Computed properties of Ag2CdSiS2Te2 (Fmm2)

Ag2CdSiS2Te2 was modelled from Ag2CdSnS2Te2 (Fmm2) by replacing Sn by Si.

Method
Structure relaxed by r2SCAN in our DFT code. Also run on that structure: the hybrid HSE06 (VASP). Relaxed separately: PBEsol (our DFT code) and the machine-learned potential PET-MAD-S 1.6.

Computing times, on virtual CPUs of a shared AMD EPYC server
Method | k-points | One run
r2SCAN (our DFT code) | 7×7×7 | 2.6 min on 1 CPU
PBEsol (our DFT code) | 7×7×7 | 95 s on 1 CPU
revTPSS (VASP) | 7×7×7 | not given
TASK (VASP) | 7×7×7 | not given
HSE06 (VASP) | 4×4×4 | not given
PET-MAD-S 1.6 | n/a | under 1 s on 1 CPU
One run is the wall time to compute the 8-atom cell from scratch, at fixed geometry with those k-points, plus any analysis of its bands, orbitals and charges, which differs between methods.

Spin-orbit coupling is left out of the properties listed below, though the crystal holds Te. The formation energy's elemental references include the S8 molecule.

Properties
Property | r2SCAN | HSE06 | PBEsol | PET-MAD-S 1.6
Band gap (eV) | 0.42 | 0.89 | 0.04 | n/a
Formation energy (eV/atom) | −0.361 | n/a | −0.253 | −0.377
Volume per atom (Å³) | 26.70 | n/a | 25.77 | 26.66
Bulk modulus (GPa) | n/a | n/a | n/a | 50
Highest phonon at Γ (cm⁻¹) | 456 | n/a | 443 | 447

In r2SCAN the gap is indirect; the valence edge is mainly Te p. TASK in the program VASP disagrees on the band gap, giving 1.14 eV.

Stability
At 0 K, r2SCAN finds no imaginary vibration at the zone centre, though PET-MAD-S 1.6 finds a vibration that is very soft or unstable.

Structure
The crystal is orthorhombic (Fmm2). Its primitive cell in extended XYZ format, in Å:
8
Lattice="0 4.3289 5.9779 4.1267 0 5.9779 4.1267 4.3289 0" pbc="T T T"
S 2.361 4.329 4.659
S 5.892 4.329 4.659
Ag 2.063 2.164 5.954
Ag 6.19 6.493 11.932
Cd 4.127 4.329 9.33
Si 4.127 4.329 3.422
Te 4.127 1.961 7.83
Te 4.127 6.696 7.83